Relaxed structures: PbTe

A uniaxial stress strained PbTe along [001]. Positive strain is tensile. The atoms and the rest of the lattice relaxed, so that the only stress is the imposed one.

PbTe (Fm-3m), +0.5% uniaxial strain along [001], relaxed in PBE (Quantum ESPRESSO):
{"group": "I4/mmm", "cell": {"a": 4.639, "c": 6.596}, "sites": [["Pb", "2b", 0, 0, 0.5], ["Te", "2a", 0, 0, 0]]}

PbTe (Fm-3m), +1.5% uniaxial strain along [001], relaxed in PBE (Quantum ESPRESSO):
{"group": "I4/mmm", "cell": {"a": 4.637, "c": 6.661}, "sites": [["Pb", "2b", 0, 0, 0.5], ["Te", "2a", 0, 0, 0]]}

PbTe (Fm-3m), +1.5% uniaxial strain along [001], other dimensions held, relaxed in PBE (Quantum ESPRESSO):
{"group": "I4/mmm", "cell": {"a": 4.641, "c": 6.661}, "sites": [["Pb", "2b", 0, 0, 0.5], ["Te", "2a", 0, 0, 0]]}
